Relaxed structures: CdZnCl4

In a sheet of CdZnCl4, a fraction x of the Cd atoms was replaced by Hg. Every composition used one cell of 12 atoms with 2 of these sites, and the atoms and the in-plane lattice relaxed.

A sheet of CdZnCl4, relaxed in PBE (Quantum ESPRESSO):
12
Lattice="3.7455 6.5263 0 -7.4911 0 0 0 0 15.8437" pbc="T T F"
Cl -3.746 2.268 6.541
Cl 0 2.268 6.541
Cl -1.873 5.303 6.501
Cl 1.873 5.303 6.501
Cd -3.746 0 7.922
Cd 0 0 7.922
Zn -1.873 3.263 7.922
Zn 1.873 3.263 7.922
Cl -5.618 1.224 9.343
Cl -1.873 1.224 9.343
Cl -3.746 4.258 9.303
Cl 0 4.258 9.303

A sheet of CdHgZn2Cl8, relaxed in PBE (Quantum ESPRESSO):
12
Lattice="3.7644 6.5658 0 -7.5288 0 0 0 0 15.9045" pbc="T T F"
Cl -1.854 5.304 6.523
Cl 1.854 5.304 6.523
Cl -3.764 2.274 6.572
Cl 0 2.301 6.568
Cd -3.764 0 7.952
Hg 0 0 7.952
Zn -1.882 3.283 7.952
Zn 1.882 3.283 7.952
Cl -3.764 4.265 9.336
Cl 0 4.292 9.333
Cl -5.618 1.261 9.381
Cl -1.911 1.261 9.381

A sheet of HgZnCl4, relaxed in PBE (Quantum ESPRESSO) (doubtful):
12
Lattice="3.8102 6.5633 0 -7.6204 0 0 0 0 15.9241" pbc="T T F"
Cl -1.905 5.244 6.522
Cl 1.905 5.244 6.522
Cl -3.81 2.262 6.58
Cl 0 2.262 6.58
Hg -3.81 0 7.962
Hg 0 0 7.962
Zn -1.905 3.282 7.962
Zn 1.905 3.282 7.962
Cl -3.81 4.301 9.344
Cl 0 4.301 9.344
Cl -5.715 1.319 9.402
Cl -1.905 1.319 9.402
